Relaxed structures: SrLa2ZrO6

In SrLa2ZrO6, one Zr atom in 4 was replaced by Ti, V or Ta. All runs used one cell of 40 atoms, in which the atoms and the lattice relaxed.

SrLa2ZrO6 (R3), relaxed in HSE06:
{"group": "R3", "cell": {"a": 6.01, "c": 15.322}, "sites": [["La", "3a", 0, 0, 0.2267], ["La", "3a", 0, 0, 0.7287], ["O", "9b", 0.0004, 0.733, 0.6053], ["O", "9b", 0.0496, 0.339, 0.1154], ["Sr", "3a", 0, 0, 0.0005], ["Zr", "3a", 0, 0, 0.5113]]}

SrLa2ZrO6 (R3), relaxed in r2SCAN+D3(BJ)-ATM:
{"group": "R3", "cell": {"a": 6.024, "c": 15.167}, "sites": [["La", "3a", 0, 0, 0.2293], ["La", "3a", 0, 0, 0.7303], ["O", "9b", 0.0027, 0.7342, 0.6053], ["O", "9b", 0.0514, 0.3378, 0.1142], ["Sr", "3a", 0, 0, 0.0009], ["Zr", "3a", 0, 0, 0.5103]]}

Ti substituting for Zr in SrLa2ZrO6 (R3), 1 in 4, relaxed in HSE06:
{"group": "R3", "cell": {"a": 11.96, "c": 15.219}, "sites": [["La", "3a", 0, 0, 0.2764], ["La", "3a", 0, 0, 0.7716], ["La", "9b", 0.0035, 0.5005, 0.2692], ["La", "9b", 0.1674, 0.3394, 0.1057], ["O", "9b", 0.01, 0.1357, 0.3998], ["O", "9b", 0.0219, 0.8526, 0.883], ["O", "9b", 0.0268, 0.3567, 0.8858], ["O", "9b", 0.0331, 0.6977, 0.727], ["O", "9b", 0.0337, 0.2007, 0.7274], ["O", "9b", 0.1423, 0.6674, 0.8857], ["O", "9b", 0.1526, 0.1292, 0.5502], ["O", "9b", 0.1642, 0.4659, 0.7268], ["Sr", "3a", 0, 0, 0.9995], ["Sr", "9b", 0.1666, 0.8318, 0.3325], ["Ti", "3a", 0, 0, 0.4909], ["Zr", "9b", 0.1658, 0.831, 0.8215]]}

Ti substituting for Zr in SrLa2ZrO6 (R3), 1 in 4, relaxed in PBEsol:
{"group": "R3", "cell": {"a": 11.926, "c": 15.029}, "sites": [["La", "3a", 0, 0, 0.2759], ["La", "3a", 0, 0, 0.7708], ["La", "9b", 0.0034, 0.5006, 0.2684], ["La", "9b", 0.1674, 0.3395, 0.1048], ["O", "9b", 0.0007, 0.8087, 0.2193], ["O", "9b", 0.0109, 0.1361, 0.3997], ["O", "9b", 0.0224, 0.8543, 0.8839], ["O", "9b", 0.0269, 0.3582, 0.8863], ["O", "9b", 0.0334, 0.6978, 0.7263], ["O", "9b", 0.0339, 0.2007, 0.7269], ["O", "9b", 0.1543, 0.1293, 0.5513], ["O", "9b", 0.1637, 0.4654, 0.7258], ["Sr", "3a", 0, 0, 0.0002], ["Sr", "9b", 0.1667, 0.8317, 0.3328], ["Ti", "3a", 0, 0, 0.4919], ["Zr", "9b", 0.1659, 0.8311, 0.8223]]}

Ti substituting for Zr in SrLa2ZrO6 (R3), 1 in 4, relaxed in r2SCAN:
{"group": "R3", "cell": {"a": 12.009, "c": 15.125}, "sites": [["La", "3a", 0, 0, 0.2757], ["La", "3a", 0, 0, 0.7688], ["La", "9b", 0.0036, 0.5003, 0.2676], ["La", "9b", 0.1671, 0.3395, 0.1036], ["O", "9b", 0.012, 0.1367, 0.4008], ["O", "9b", 0.0224, 0.8535, 0.8835], ["O", "9b", 0.028, 0.3581, 0.8868], ["O", "9b", 0.0331, 0.6978, 0.7268], ["O", "9b", 0.0334, 0.2013, 0.7273], ["O", "9b", 0.1418, 0.6672, 0.8865], ["O", "9b", 0.1533, 0.1281, 0.5521], ["O", "9b", 0.1646, 0.4661, 0.7263], ["Sr", "3a", 0, 0, 0.9989], ["Sr", "9b", 0.1665, 0.8315, 0.3322], ["Ti", "3a", 0, 0, 0.4923], ["Zr", "9b", 0.1657, 0.8309, 0.8221]]}

Ti substituting for Zr in SrLa2ZrO6 (R3), 1 in 4, relaxed in r2SCAN+D3(BJ)-ATM:
{"group": "R3", "cell": {"a": 11.991, "c": 15.027}, "sites": [["La", "3a", 0, 0, 0.2751], ["La", "3a", 0, 0, 0.7675], ["La", "9b", 0.0038, 0.5003, 0.2667], ["La", "9b", 0.167, 0.3395, 0.1029], ["O", "9b", 0.0129, 0.137, 0.4014], ["O", "9b", 0.0222, 0.8536, 0.8835], ["O", "9b", 0.0286, 0.3587, 0.8873], ["O", "9b", 0.0331, 0.6978, 0.7266], ["O", "9b", 0.0332, 0.2017, 0.7273], ["O", "9b", 0.1417, 0.6669, 0.8868], ["O", "9b", 0.1536, 0.1277, 0.553], ["O", "9b", 0.1648, 0.4663, 0.7262], ["Sr", "3a", 0, 0, 0.9987], ["Sr", "9b", 0.1664, 0.8313, 0.3324], ["Ti", "3a", 0, 0, 0.4928], ["Zr", "9b", 0.1657, 0.8308, 0.8222]]}

V substituting for Zr in SrLa2ZrO6 (R3), 1 in 4, spin-polarized, relaxed in HSE06:
{"group": "R3", "cell": {"a": 11.95, "c": 15.159}, "sites": [["La", "3a", 0, 0, 0.2777], ["La", "3a", 0, 0, 0.7703], ["La", "9b", 0.005, 0.5007, 0.268], ["La", "9b", 0.1673, 0.3403, 0.1054], ["O", "9b", 0.0144, 0.1381, 0.4028], ["O", "9b", 0.0208, 0.8514, 0.8822], ["O", "9b", 0.0279, 0.3576, 0.8865], ["O", "9b", 0.0337, 0.6971, 0.7266], ["O", "9b", 0.0338, 0.2011, 0.7274], ["O", "9b", 0.1429, 0.6671, 0.8863], ["O", "9b", 0.151, 0.1269, 0.5501], ["O", "9b", 0.1636, 0.4657, 0.7263], ["Sr", "3a", 0, 0, 0.9989], ["Sr", "9b", 0.1664, 0.8307, 0.3325], ["V", "3a", 0, 0, 0.4895], ["Zr", "9b", 0.1657, 0.8304, 0.8213]]}

V substituting for Zr in SrLa2ZrO6 (R3), 1 in 4, spin-polarized, relaxed in PBEsol:
{"group": "R3", "cell": {"a": 11.917, "c": 14.947}, "sites": [["La", "3a", 0, 0, 0.2784], ["La", "3a", 0, 0, 0.7681], ["La", "9b", 0.0053, 0.5003, 0.2665], ["La", "9b", 0.1668, 0.3406, 0.1046], ["O", "9b", 0.0013, 0.8103, 0.22], ["O", "9b", 0.0175, 0.1399, 0.4043], ["O", "9b", 0.0201, 0.8522, 0.8817], ["O", "9b", 0.0291, 0.3599, 0.8874], ["O", "9b", 0.0342, 0.2018, 0.7267], ["O", "9b", 0.0348, 0.6964, 0.7254], ["O", "9b", 0.1522, 0.1262, 0.5523], ["O", "9b", 0.1629, 0.4655, 0.725], ["Sr", "3a", 0, 0, 0.9989], ["Sr", "9b", 0.166, 0.8295, 0.3331], ["V", "3a", 0, 0, 0.4905], ["Zr", "9b", 0.1655, 0.83, 0.8218]]}

V substituting for Zr in SrLa2ZrO6 (R3), 1 in 4, spin-polarized, relaxed in r2SCAN:
{"group": "R3", "cell": {"a": 11.999, "c": 15.045}, "sites": [["La", "3a", 0, 0, 0.2775], ["La", "3a", 0, 0, 0.7661], ["La", "9b", 0.0055, 0.5002, 0.2659], ["La", "9b", 0.1665, 0.3405, 0.1034], ["O", "9b", 0.0179, 0.1399, 0.405], ["O", "9b", 0.0203, 0.8516, 0.8815], ["O", "9b", 0.03, 0.3595, 0.8878], ["O", "9b", 0.0335, 0.2023, 0.7272], ["O", "9b", 0.0342, 0.6966, 0.726], ["O", "9b", 0.1428, 0.6667, 0.8871], ["O", "9b", 0.1518, 0.1252, 0.5531], ["O", "9b", 0.1639, 0.4662, 0.7256], ["Sr", "3a", 0, 0, 0.9976], ["Sr", "9b", 0.1658, 0.8297, 0.3324], ["V", "3a", 0, 0, 0.4914], ["Zr", "9b", 0.1654, 0.8299, 0.8216]]}

V substituting for Zr in SrLa2ZrO6 (R3), 1 in 4, spin-polarized, relaxed in r2SCAN+D3(BJ)-ATM:
{"group": "R3", "cell": {"a": 11.983, "c": 14.938}, "sites": [["La", "3a", 0, 0, 0.2773], ["La", "3a", 0, 0, 0.7639], ["La", "9b", 0.0058, 0.5, 0.2648], ["La", "9b", 0.1661, 0.3403, 0.1026], ["O", "9b", 0.0003, 0.8098, 0.2208], ["O", "9b", 0.019, 0.1404, 0.4061], ["O", "9b", 0.0197, 0.8513, 0.8811], ["O", "9b", 0.031, 0.3604, 0.8885], ["O", "9b", 0.0333, 0.2029, 0.7272], ["O", "9b", 0.0345, 0.6963, 0.7255], ["O", "9b", 0.152, 0.1247, 0.5544], ["O", "9b", 0.1642, 0.4665, 0.7253], ["Sr", "3a", 0, 0, 0.9969], ["Sr", "9b", 0.1654, 0.8294, 0.3327], ["V", "3a", 0, 0, 0.4923], ["Zr", "9b", 0.1652, 0.8296, 0.8217]]}

Ta substituting for Zr in SrLa2ZrO6 (R3), 1 in 4, spin-polarized, relaxed in HSE06:
{"group": "R3", "cell": {"a": 12.022, "c": 15.193}, "sites": [["La", "3a", 0, 0, 0.2777], ["La", "3a", 0, 0, 0.7711], ["La", "9b", 0.0014, 0.4992, 0.2691], ["La", "9b", 0.1653, 0.3334, 0.1061], ["O", "9b", 0.0098, 0.1416, 0.4014], ["O", "9b", 0.0232, 0.8537, 0.8833], ["O", "9b", 0.0276, 0.3571, 0.8859], ["O", "9b", 0.034, 0.6985, 0.7269], ["O", "9b", 0.0341, 0.2004, 0.7274], ["O", "9b", 0.145, 0.6685, 0.8854], ["O", "9b", 0.1596, 0.1377, 0.5497], ["O", "9b", 0.1661, 0.4664, 0.7269], ["Sr", "3a", 0, 0, 0.9992], ["Sr", "9b", 0.167, 0.8304, 0.3325], ["Ta", "3a", 0, 0, 0.4854], ["Zr", "9b", 0.1659, 0.8316, 0.8217]]}

Ta substituting for Zr in SrLa2ZrO6 (R3), 1 in 4, spin-polarized, relaxed in PBEsol:
{"group": "R3", "cell": {"a": 11.982, "c": 15.021}, "sites": [["La", "3a", 0, 0, 0.2761], ["La", "3a", 0, 0, 0.77], ["La", "9b", 0.0007, 0.4984, 0.2684], ["La", "9b", 0.1657, 0.3342, 0.1054], ["O", "9b", 0.0113, 0.141, 0.4018], ["O", "9b", 0.0235, 0.8555, 0.8838], ["O", "9b", 0.0283, 0.3592, 0.8867], ["O", "9b", 0.034, 0.2007, 0.7268], ["O", "9b", 0.0345, 0.6985, 0.7258], ["O", "9b", 0.1433, 0.6667, 0.8853], ["O", "9b", 0.1588, 0.1361, 0.5513], ["O", "9b", 0.1653, 0.4662, 0.726], ["Sr", "3a", 0, 0, 0.0001], ["Sr", "9b", 0.1665, 0.8304, 0.3328], ["Ta", "3a", 0, 0, 0.4867], ["Zr", "9b", 0.1657, 0.8316, 0.8223]]}

Ta substituting for Zr in SrLa2ZrO6 (R3), 1 in 4, spin-polarized, relaxed in r2SCAN:
{"group": "R3", "cell": {"a": 12.072, "c": 15.088}, "sites": [["La", "3a", 0, 0, 0.2769], ["La", "3a", 0, 0, 0.7679], ["La", "9b", 0.0014, 0.4986, 0.2673], ["La", "9b", 0.1649, 0.3335, 0.104], ["O", "9b", 0.0121, 0.1424, 0.4033], ["O", "9b", 0.0234, 0.8544, 0.8835], ["O", "9b", 0.0295, 0.3589, 0.8872], ["O", "9b", 0.0336, 0.2012, 0.7272], ["O", "9b", 0.034, 0.6985, 0.7265], ["O", "9b", 0.1439, 0.6679, 0.8861], ["O", "9b", 0.1591, 0.136, 0.5514], ["O", "9b", 0.1666, 0.4668, 0.7264], ["Sr", "3a", 0, 0, 0.9984], ["Sr", "9b", 0.1663, 0.8301, 0.3323], ["Ta", "3a", 0, 0, 0.4871], ["Zr", "9b", 0.1655, 0.8312, 0.8222]]}

Ta substituting for Zr in SrLa2ZrO6 (R3), 1 in 4, spin-polarized, relaxed in r2SCAN+D3(BJ)-ATM:
{"group": "R3", "cell": {"a": 12.055, "c": 14.997}, "sites": [["La", "3a", 0, 0, 0.2764], ["La", "3a", 0, 0, 0.7668], ["La", "9b", 0.0012, 0.4984, 0.2665], ["La", "9b", 0.1649, 0.3335, 0.1032], ["O", "9b", 0.0126, 0.1426, 0.4037], ["O", "9b", 0.0236, 0.8549, 0.8838], ["O", "9b", 0.0299, 0.3595, 0.8876], ["O", "9b", 0.0333, 0.2015, 0.7272], ["O", "9b", 0.034, 0.6986, 0.7263], ["O", "9b", 0.1439, 0.6678, 0.8865], ["O", "9b", 0.1596, 0.1361, 0.552], ["O", "9b", 0.1668, 0.4669, 0.7262], ["Sr", "3a", 0, 0, 0.9983], ["Sr", "9b", 0.1662, 0.8301, 0.3324], ["Ta", "3a", 0, 0, 0.4879], ["Zr", "9b", 0.1656, 0.8312, 0.8224]]}
